Computed properties of IrPt3Ge4 (Pm)

This crystal was modelled from IrPt3Si4 (Pm; itself made from PtSi by substitution) by replacing Si by Ge.

GPAW relaxed the cell in PBEsol, with GPAW's PBE PAW data sets, plane waves to 550 eV, Gaussian smearing of 0.1 eV. A copy was also relaxed with the machine-learned potential PET-OMat-S.

Computing times, on virtual CPUs of a shared server
Method | k-points | One run
PBEsol (GPAW) | 7×11×6 | 2.4 min on 6 CPUs
MS2 (VASP) | 7×11×6 | not given
PET-OMat-S | n/a | under 1 s on 1 CPU
One run is the wall time to compute the 8-atom cell from scratch, at fixed geometry with those k-points, plus any analysis of its bands, orbitals and charges, which differs between methods.

The density of states is a broadened average over interpolated bands, and can be 20% or more from the value at the Fermi level itself.

Property | Method and value
Formation energy (eV/atom) | PBEsol gives −0.495, PET-OMat-S gives −0.443
Volume per atom (Å³) | PBEsol gives 15.90, PET-OMat-S gives 16.60
Bulk modulus (GPa) | PET-OMat-S gives 145
Density of states at E_F (states/eV per atom) | PBEsol gives 0.28

It has no band gap in PBEsol, and the states at the Fermi level are mainly Pt d and Ir d.

At 0 K, PET-OMat-S finds no imaginary vibration in a supercell of 64 atoms.

The crystal is monoclinic (Pm). Its primitive cell in fractional coordinates:
a, b, c = 5.617, 3.704, 6.112 Å; α, β, γ = 90°, 90.21°, 90°
Ge 0.6872 0 0.0862
Ge 0.3066 0.5 0.9058
Ge 0.1791 0 0.4162
Ge 0.8223 0.5 0.5925
Ir 0.0002 0 0.8066
Pt 0.5024 0 0.6929
Pt 0.5018 0.5 0.309
Pt 0.0004 0.5 0.1907